Crystal record: SnWS4 (Cm)

SnWS4 was built from NbWS4 (Cm; itself made from WS2 by substitution) by replacing Nb by Sn.

How was it computed?
Structure relaxed by PBE+D3(BJ) in the program GPAW.

Computing times, on virtual CPUs of a shared server
Method | k-points | One run
PBE+D3(BJ) (GPAW) | 11×6×11 | 5.2 min on 8 CPUs
r2SCAN+rVV10 (VASP) | 11×6×11 | not given
One run is the wall time to compute the 6-atom cell from scratch, at fixed geometry with those k-points, plus any analysis of its bands, orbitals and charges, which differs between methods.

The density of states is a broadened average over interpolated bands, and can be 20% or more from the value at the Fermi level itself. The formation energy's elemental references include the S8 molecule.

What does the calculation predict?
Property | PBE+D3(BJ)
Formation energy (eV/atom) | −0.439
Volume per atom (Å³) | 20.03
Density of states at E_F (states/eV per atom) | 0.32

It has no band gap in PBE+D3(BJ), and the states at the Fermi level are mainly S p and W d. Local-orbital optB88-vdW in the program CP2K disagrees on the volume per atom, giving 21.86 Å³.

Where are the atoms?
Monoclinic, Cm (No. 8), with a = 11.625 Å, b = 3.341 Å, c = 6.295 Å, β = 100.6°
S 2a (0.1326, 0, 0.678), 2a (0.8673, 0, 0.592), 2a (0.6383, 0, 0.256), 2a (0.3651, 0, 0.154)
Sn 2a (0.0064, 0, 0.998)
W 2a (0.4963, 0, 0.491)